Relaxed structures from a DFT study of a vacancy on O's site in ZrO2 (P21/c); fourfold O site

They can include metastable forms, forms that only their symmetry keeps from distorting, and reference structures, such as a clean host or a free molecule. Many lattices were held, and may come from another functional.

A supercell with the defect (47 O and 24 Zr atoms, charge +2), relaxed in r2SCAN:
71
Lattice="6.0116 -5.229 -5.2649 6.0116 5.229 -5.2649 9.4467 0 5.2437" pbc="T T T"
Zr 12.951 0.23 -8.983
O 11.475 1.663 -7.971
O 11.813 -1.305 -7.772
O 13.691 0.789 -7.051
O 8.55 0.921 -7.095
Zr 15.44 -0.257 -6.81
Zr 10.22 -0.225 -6.767
Zr 7.35 2.432 -6.386
Zr 7.288 -2.791 -6.322
Zr 12.603 2.286 -6.223
O 14.256 -1.786 -6.107
O 9.04 -1.701 -6.058
O 9.057 3.541 -6.049
O 16.05 1.248 -5.396
O 10.935 1.241 -5.346
O 16.569 -1.293 -5.157
O 11.394 -1.286 -5.142
O 6.261 3.974 -5.141
O 6.214 -1.268 -5.006
O 8.109 -3.508 -4.46
O 8.153 1.764 -4.471
O 13.284 1.695 -4.407
Zr 14.973 -2.398 -4.161
Zr 15.036 2.833 -4.151
Zr 9.887 2.854 -4.192
Zr 9.818 -2.397 -4.148
Zr 7 0.338 -3.793
Zr 12.045 0.172 -3.707
Zr 17.186 0.191 -3.74
O 13.804 -0.871 -3.454
O 18.963 -0.84 -3.463
O 8.669 4.357 -3.472
O 8.587 -0.905 -3.42
O 10.493 -3.9 -2.759
O 15.645 1.355 -2.75
O 5.368 1.305 -2.733
O 10.472 1.343 -2.736
O 11.019 3.868 -2.582
O 10.943 -1.347 -2.527
O 16.116 -1.319 -2.481
O 12.828 -4.358 -1.852
O 7.632 0.83 -1.816
O 2.461 0.911 -1.794
O 12.806 0.858 -1.805
Zr 9.395 -0.206 -1.521
Zr 14.531 -0.193 -1.518
Zr 4.112 -0.092 -1.451
Zr 11.59 -2.862 -1.16
Zr 6.486 2.416 -1.099
Zr 11.64 2.391 -1.113
O 13.344 -1.754 -0.88
O 8.235 -1.763 -0.814
O 13.375 3.485 -0.823
O 15.194 -3.968 -0.127
O 5.454 -1.257 -0.057
O 4.899 1.304 -0.092
O 10.081 1.252 -0.1
O 15.249 1.302 -0.142
O 10.583 -1.273 0.112
O 12.33 -3.512 0.759
O 7.248 1.737 0.799
O 12.422 1.717 0.815
Zr 14.014 -2.48 0.974
Zr 14.13 2.852 1.085
Zr 6.087 0.217 1.503
Zr 11.215 0.235 1.499
O 7.807 -0.89 1.797
O 13.175 -0.867 1.902
O 9.652 1.35 2.498
O 10.158 -1.326 2.719
Zr 8.54 -0.226 3.714

A supercell with the defect (95 O and 48 Zr atoms, charge +2), relaxed in r2SCAN:
143
Lattice="-4.2939 10.4579 -5.2507 -4.2939 -10.4579 -5.2507 -6.8705 0 10.5227" pbc="T T T"
Zr -7.664 0.246 -8.951
O -8.793 -1.269 -7.735
O -6.936 -4.348 -7.054
O -6.925 0.807 -7.016
Zr -10.399 -0.228 -6.74
Zr -8.12 -2.814 -6.338
Zr -8.025 2.294 -6.185
O -6.37 -1.762 -6.051
O -6.386 3.48 -6.063
O -4.545 -9.199 -5.351
O -4.498 -3.932 -5.385
O -4.532 1.272 -5.362
O -4.539 6.505 -5.364
O -9.681 1.226 -5.316
O -9.211 -1.305 -5.105
O -4.09 -6.491 -4.99
O -7.336 -3.541 -4.42
O -7.325 1.69 -4.375
O -7.355 6.988 -4.424
Zr -5.726 -7.704 -4.278
Zr -5.621 -2.418 -4.152
Zr -10.798 -2.403 -4.126
Zr -5.581 2.842 -4.132
Zr -5.62 8.089 -4.146
Zr -3.286 -4.9 -3.795
Zr -8.554 -5.021 -3.732
Zr -8.57 0.164 -3.671
Zr -3.375 0.207 -3.733
Zr -8.527 5.449 -3.734
Zr -3.383 5.47 -3.728
O -6.804 4.356 -3.459
O -11.962 -0.858 -3.432
O -6.824 -0.914 -3.427
O -6.606 -6.119 -3.333
O -4.845 -8.764 -2.69
O -4.938 -3.996 -2.726
O -10.102 -3.886 -2.744
O -4.97 1.33 -2.74
O -10.123 1.352 -2.715
O -4.956 6.615 -2.728
O -9.611 3.882 -2.561
O -4.489 -1.397 -2.519
O -9.657 -1.341 -2.486
O -4.488 3.888 -2.522
O -7.862 -4.367 -1.766
O -2.647 -4.392 -1.816
O -7.806 0.837 -1.774
O -12.954 0.89 -1.783
O -2.65 0.85 -1.802
O -7.784 6.103 -1.819
Zr -11.231 -0.195 -1.501
Zr -6.07 -0.249 -1.517
Zr -6.058 5.02 -1.524
Zr -6.201 -5.349 -1.444
Zr -9.025 -2.794 -1.061
Zr -3.81 -2.841 -1.089
Zr -8.966 2.401 -1.101
Zr -3.872 2.371 -1.141
Zr -8.984 7.617 -1.103
O -2.112 3.476 -0.879
O -7.277 -6.948 -0.772
O -7.247 -1.775 -0.809
O -2.077 -1.761 -0.831
O -12.39 -1.742 -0.807
O -7.216 3.481 -0.827
O -7.237 8.718 -0.818
O -10.563 -3.954 -0.1
O -5.404 -3.938 -0.084
O -10.547 1.283 -0.097
O -5.428 1.256 -0.116
O -10.545 6.505 -0.106
O -5.385 6.481 -0.094
O -4.872 -6.494 -0.047
O -10.075 -6.496 0.148
O -10.071 -1.257 0.13
O -4.917 -1.276 0.116
O -10.055 3.968 0.101
O -4.88 3.954 0.124
O -8.21 -8.714 0.837
O -13.383 -3.464 0.84
O -8.237 -3.481 0.846
O -13.355 1.74 0.842
O -3.128 1.73 0.777
O -8.23 1.774 0.834
O -8.223 6.974 0.815
Zr -6.491 -7.631 1.095
Zr -11.651 -2.389 1.118
Zr -6.504 -2.393 1.125
Zr -11.624 2.834 1.113
Zr -6.489 2.833 1.109
Zr -9.412 -5.013 1.548
Zr -9.398 0.237 1.535
Zr -4.29 0.198 1.529
Zr -9.396 5.446 1.532
O -7.663 -6.098 1.818
O -12.823 -0.856 1.825
O -7.66 -0.845 1.807
O -2.494 -0.81 1.799
O -12.851 4.334 1.846
O -7.654 4.372 1.812
O -10.978 -3.873 2.526
O -5.817 -3.884 2.521
O -10.979 1.35 2.534
O -5.829 1.352 2.524
O -10.982 6.577 2.524
O -10.487 -1.336 2.743
O -5.337 -1.34 2.747
O -10.495 3.891 2.744
O -5.321 3.89 2.748
O -10.508 -6.558 2.812
O -10.482 9.119 2.755
O -3.491 0.901 3.438
O -8.648 -4.361 3.467
O -8.655 0.87 3.465
O -8.65 6.103 3.456
Zr -6.909 -5.445 3.723
Zr -6.916 -0.2 3.741
Zr -12.048 5.016 3.75
Zr -6.923 5.01 3.744
Zr -12.081 -5.42 3.757
Zr -12.04 -0.229 3.758
Zr -9.811 -2.802 4.123
Zr -9.827 -8.052 4.191
Zr -9.825 2.4 4.164
Zr -4.698 2.402 4.171
Zr -9.83 7.632 4.168
O -8.071 -1.738 4.432
O -8.092 3.48 4.445
O -8.108 -6.952 4.461
O -6.255 1.276 5.163
O -10.911 -1.271 5.38
O -5.748 -1.257 5.373
O -10.921 3.969 5.379
O -10.919 9.204 5.398
O -9.04 -3.441 6.061
O -9.091 1.759 6.101
Zr -7.289 -2.367 6.362
Zr -7.358 2.842 6.389
Zr -5.109 0.234 6.796
O -8.508 -0.864 7.063
O -8.514 4.396 7.067
O -6.687 1.358 7.795
Zr -7.772 -0.223 8.992

A supercell with the defect (47 O and 24 Zr atoms, charge +2), relaxed in HSE06:
71
Lattice="5.9601 -5.2327 -5.182 5.9601 5.2327 -5.182 9.4124 0 5.2144" pbc="T T T"
Zr 12.846 0.23 -8.837
O 11.38 1.668 -7.836
O 11.72 -1.308 -7.655
O 13.56 0.749 -6.894
O 8.447 0.881 -6.947
Zr 10.14 -0.222 -6.659
Zr 15.329 -0.249 -6.685
Zr 7.287 2.444 -6.289
Zr 7.227 -2.786 -6.223
Zr 12.513 2.29 -6.111
O 14.181 -1.825 -6.026
O 8.995 -1.743 -5.996
O 9.015 3.506 -5.988
O 15.941 1.246 -5.275
O 10.855 1.238 -5.243
O 11.313 -1.281 -5.057
O 16.458 -1.286 -5.053
O 6.207 3.987 -5.075
O 6.161 -1.26 -4.925
O 8.059 1.82 -4.356
O 8.02 -3.464 -4.348
O 13.169 1.74 -4.281
Zr 9.747 -2.397 -4.071
Zr 14.874 -2.4 -4.067
Zr 14.936 2.835 -4.058
Zr 9.816 2.856 -4.118
Zr 6.946 0.347 -3.727
Zr 11.967 0.171 -3.624
Zr 17.077 0.192 -3.638
O 8.564 -0.849 -3.395
O 13.739 -0.832 -3.4
O 18.871 -0.792 -3.394
O 8.636 4.41 -3.445
O 10.424 -3.893 -2.687
O 5.322 1.324 -2.68
O 10.406 1.353 -2.665
O 15.547 1.364 -2.661
O 10.874 -1.349 -2.472
O 10.947 3.871 -2.53
O 16.016 -1.321 -2.406
O 12.725 -4.393 -1.761
O 7.545 0.785 -1.741
O 12.702 0.822 -1.711
O 2.411 0.872 -1.734
Zr 9.334 -0.198 -1.479
Zr 14.444 -0.187 -1.455
Zr 4.082 -0.087 -1.425
Zr 11.521 -2.856 -1.109
Zr 6.446 2.425 -1.067
Zr 11.571 2.4 -1.064
O 13.292 -1.789 -0.854
O 8.212 -1.803 -0.82
O 13.319 3.456 -0.804
O 15.105 -3.971 -0.068
O 5.426 -1.253 -0.062
O 4.87 1.302 -0.07
O 10.022 1.254 -0.062
O 15.161 1.305 -0.084
O 10.52 -1.262 0.131
O 12.228 -3.462 0.828
O 7.184 1.781 0.84
O 12.33 1.759 0.874
Zr 13.934 -2.481 1.007
Zr 14.052 2.858 1.113
Zr 6.059 0.218 1.5
Zr 11.157 0.236 1.518
O 7.792 -0.849 1.764
O 13.123 -0.833 1.897
O 9.606 1.36 2.505
O 10.107 -1.328 2.708
Zr 8.503 -0.218 3.692

A supercell with the defect (47 O and 24 Zr atoms, charge +2), relaxed in PBEsol:
71
Lattice="5.9911 -5.2155 -5.237 5.9911 5.2155 -5.237 9.3928 0 5.191" pbc="T T T"
Zr 12.892 0.239 -8.943
O 11.417 1.653 -7.93
O 11.776 -1.303 -7.751
O 13.619 0.765 -7.006
O 8.501 0.893 -7.037
Zr 15.38 -0.257 -6.794
Zr 10.188 -0.225 -6.746
Zr 7.317 2.425 -6.355
Zr 7.257 -2.785 -6.292
Zr 12.546 2.28 -6.202
O 14.209 -1.803 -6.115
O 9.02 -1.722 -6.062
O 9.042 3.504 -6.054
O 15.971 1.245 -5.381
O 10.881 1.24 -5.322
O 16.503 -1.284 -5.16
O 11.355 -1.275 -5.14
O 6.246 3.973 -5.13
O 6.195 -1.255 -4.994
O 8.058 -3.463 -4.42
O 13.218 1.715 -4.379
O 8.102 1.795 -4.432
Zr 14.912 -2.383 -4.162
Zr 14.974 2.836 -4.153
Zr 9.851 2.857 -4.185
Zr 9.781 -2.381 -4.144
Zr 6.966 0.349 -3.777
Zr 11.987 0.181 -3.703
Zr 17.101 0.199 -3.743
O 13.754 -0.842 -3.477
O 18.891 -0.804 -3.498
O 8.644 4.378 -3.493
O 8.572 -0.866 -3.442
O 10.435 -3.884 -2.756
O 15.563 1.357 -2.752
O 5.336 1.314 -2.72
O 10.419 1.348 -2.73
O 10.976 3.861 -2.591
O 10.902 -1.343 -2.54
O 16.047 -1.315 -2.504
O 12.756 -4.364 -1.842
O 7.577 0.801 -1.797
O 12.733 0.834 -1.794
O 2.435 0.879 -1.759
Zr 9.358 -0.205 -1.533
Zr 14.469 -0.196 -1.536
Zr 4.104 -0.098 -1.457
Zr 11.528 -2.856 -1.175
Zr 6.45 2.409 -1.105
Zr 11.579 2.384 -1.125
O 13.292 -1.773 -0.925
O 13.321 3.459 -0.864
O 8.206 -1.776 -0.849
O 15.163 1.303 -0.162
O 15.112 -3.956 -0.147
O 5.434 -1.247 -0.072
O 4.869 1.301 -0.096
O 10.022 1.251 -0.112
O 10.537 -1.261 0.077
O 12.248 -3.468 0.755
O 12.346 1.743 0.81
O 7.199 1.76 0.799
Zr 13.944 -2.465 0.936
Zr 14.064 2.855 1.048
Zr 6.047 0.226 1.479
Zr 11.156 0.24 1.47
O 7.775 -0.864 1.746
O 13.111 -0.836 1.837
O 9.597 1.353 2.469
O 10.11 -1.321 2.669
Zr 8.497 -0.227 3.666
